Relaxed structures: Mn3Ge

In Mn3Ge, every Ge atom was replaced by Ga, Sn or Pb. Each began in the structure of Mn3Ge, and the atoms and the lattice relaxed within its symmetry.

Mn3Ge (Fm-3m), spin-polarized, relaxed in r2SCAN:
{"group": "Fm-3m", "cell": {"a": 6.072}, "sites": [["Ge", "4b", 0, 0, 0.5], ["Mn", "4a", 0, 0, 0], ["Mn", "8c", 0.25, 0.25, 0.25]]}

Mn3Ge (Fm-3m), spin-polarized, relaxed in r2SCAN+rVV10:
{"group": "Fm-3m", "cell": {"a": 6.026}, "sites": [["Ge", "4b", 0, 0, 0.5], ["Mn", "4a", 0, 0, 0], ["Mn", "8c", 0.25, 0.25, 0.25]]}

Mn3Ge (Fm-3m), spin-polarized, relaxed in HISS:
{"group": "Fm-3m", "cell": {"a": 6.44}, "sites": [["Ge", "4b", 0, 0, 0.5], ["Mn", "4a", 0, 0, 0], ["Mn", "8c", 0.25, 0.25, 0.25]]}

Mn3Ge (Fm-3m), spin-polarized, relaxed in HSE06:
{"group": "Fm-3m", "cell": {"a": 6.372}, "sites": [["Ge", "4b", 0, 0, 0.5], ["Mn", "4a", 0, 0, 0], ["Mn", "8c", 0.25, 0.25, 0.25]]}

Mn3Ga (Fm-3m), spin-polarized, not the ground state, relaxed in r2SCAN+rVV10:
{"group": "Fm-3m", "cell": {"a": 6.117}, "sites": [["Ga", "4b", 0, 0, 0.5], ["Mn", "4a", 0, 0, 0], ["Mn", "8c", 0.25, 0.25, 0.25]]}

Mn3Ga (Fm-3m), spin-polarized, not the ground state, relaxed in HSE06:
{"group": "Fm-3m", "cell": {"a": 6.42}, "sites": [["Ga", "4b", 0, 0, 0.5], ["Mn", "4a", 0, 0, 0], ["Mn", "8c", 0.25, 0.25, 0.25]]}

Mn3Sn (Fm-3m), spin-polarized, not the ground state, relaxed in HSE06:
{"group": "Fm-3m", "cell": {"a": 6.618}, "sites": [["Mn", "4a", 0, 0, 0], ["Mn", "8c", 0.25, 0.25, 0.25], ["Sn", "4b", 0, 0, 0.5]]}

Mn3Pb (Fm-3m), spin-polarized, not the ground state, unstable to distortion according to a learned potential, relaxed in PBEsol:
{"group": "Fm-3m", "cell": {"a": 6.132}, "sites": [["Mn", "4a", 0, 0, 0], ["Mn", "8c", 0.25, 0.25, 0.25], ["Pb", "4b", 0, 0, 0.5]]}

Mn3Pb (Fm-3m), spin-polarized, not the ground state, unstable to distortion according to a learned potential, relaxed in r2SCAN+rVV10:
{"group": "Fm-3m", "cell": {"a": 6.541}, "sites": [["Mn", "4a", 0, 0, 0], ["Mn", "8c", 0.25, 0.25, 0.25], ["Pb", "4b", 0, 0, 0.5]]}

Mn3Pb (Fm-3m), spin-polarized, not the ground state, unstable to distortion according to a learned potential, relaxed in HISS:
{"group": "Fm-3m", "cell": {"a": 7.069}, "sites": [["Mn", "4a", 0, 0, 0], ["Mn", "8c", 0.25, 0.25, 0.25], ["Pb", "4b", 0, 0, 0.5]]}

Mn3Pb (Fm-3m), spin-polarized, not the ground state, unstable to distortion according to a learned potential, relaxed in HSE06:
{"group": "Fm-3m", "cell": {"a": 6.85}, "sites": [["Mn", "4a", 0, 0, 0], ["Mn", "8c", 0.25, 0.25, 0.25], ["Pb", "4b", 0, 0, 0.5]]}

Mn3Pb (Fm-3m), held on the lattice of Mn3Ge, spin-polarized, relaxed in r2SCAN:
{"group": "Fm-3m", "cell": {"a": 5.908}, "sites": [["Mn", "4a", 0, 0, 0], ["Mn", "8c", 0.25, 0.25, 0.25], ["Pb", "4b", 0, 0, 0.5]]}

Mn3Pb (Fm-3m), held on the lattice of Mn3Ge, spin-polarized, relaxed in PBEsol (doubtful):
{"group": "Fm-3m", "cell": {"a": 5.67}, "sites": [["Mn", "4a", 0, 0, 0], ["Mn", "8c", 0.25, 0.25, 0.25], ["Pb", "4b", 0, 0, 0.5]]}

Mn3Pb (Fm-3m), held on the lattice of Mn3Ge, spin-polarized, relaxed in r2SCAN+rVV10:
{"group": "Fm-3m", "cell": {"a": 5.884}, "sites": [["Mn", "4a", 0, 0, 0], ["Mn", "8c", 0.25, 0.25, 0.25], ["Pb", "4b", 0, 0, 0.5]]}

Mn3Pb (Fm-3m), held on the lattice of Mn3Ge, spin-polarized, relaxed in HSE06 (doubtful):
{"group": "Fm-3m", "cell": {"a": 6.37}, "sites": [["Mn", "4a", 0, 0, 0], ["Mn", "8c", 0.25, 0.25, 0.25], ["Pb", "4b", 0, 0, 0.5]]}
